Crystal record: CdZn4SeTe4 (R3m)

This crystal was modelled from HgZn4SeTe4 (R3m; itself made from ZnTe by substitution) by replacing Hg by Cd.

Method
The geometry is from r2SCAN (our DFT code, 500 eV cutoff) under symmetry constraints. Single-point runs followed with the hybrid HSE06 (VASP).

Computing times, on virtual CPUs of a shared AMD EPYC server
Method | k-points | One run
r2SCAN (our DFT code) | 7×7×7 | 3 min on 1 CPU
OFR2 (VASP) | 7×7×7 | not given
r2SCAN+SOC (our DFT code) | 7×7×7 | 2.1 min on 4 CPUs
HSE06 (VASP) | 4×4×4 | not given
HISS+SOC (our DFT code) | 4×4×4 | 3.5 min on 12 CPUs
One run is the wall time to compute the 10-atom cell from scratch, at fixed geometry with those k-points, plus any analysis of its bands, orbitals and charges, which differs between methods.

Spin-orbit coupling is left out of the properties listed below, though the crystal holds Te. For the thermal conductivity, force constants were fitted to randomly displaced supercells, with k-meshes of their own, for the phonons' Boltzmann equation with three-phonon, four-phonon and isotope scattering. The crystal is perfect, ordered and at its 0 K volume, and conduction and scattering by electrons are left out. With r2SCAN or PBEsol, half of about 90 measured crystals came within a fifth and nine in ten within a factor of 2, not counting the softest and most anharmonic, for which no value is given. A random alloy can conduct several times less than an ordered one, and tens of times less if its masses differ widely. A learned potential lacks long-range dipole forces, and is typically 10 to 25% from DFT.

Properties
Property | r2SCAN | HSE06
Band gap (eV) | 0.86 | 1.30
Formation energy (eV/atom) | −0.584 | n/a
Volume per atom (Å³) | 28.62 | n/a
Mean lattice thermal conductivity at 300 K (W/(m K)) | 4.63 | n/a

In r2SCAN the gap is direct; the valence edge is mainly Te p. The machine-learned potential PET-OMAD-S+D3(BJ) disagrees on the formation energy, giving −0.331 eV/atom. Local-orbital LDA in the program CP2K disagrees on the band gap, giving 0.33 eV.

Stability
At 0 K, r2SCAN finds no imaginary vibration at the zone centre.

Structure
The crystal is trigonal (R3m). Its primitive cell in JSON:
{"lattice_angstrom": [[2.1585, 3.7386, 0.0], [-2.1585, 3.7386, 0.0], [0.0, -2.4924, 17.7352]], "species": ["Zn", "Zn", "Zn", "Zn", "Se", "Te", "Te", "Te", "Te", "Cd"], "fractional": [[0.8943, 0.8943, 0.6828], [0.5021, 0.5021, 0.5062], [0.1024, 0.1024, 0.3071], [0.7026, 0.7026, 0.1079], [0.5482, 0.5482, 0.6447], [0.9439, 0.9439, 0.8316], [0.152, 0.152, 0.4559], [0.7523, 0.7523, 0.2568], [0.3525, 0.3525, 0.0576], [0.2997, 0.2997, 0.8992]]}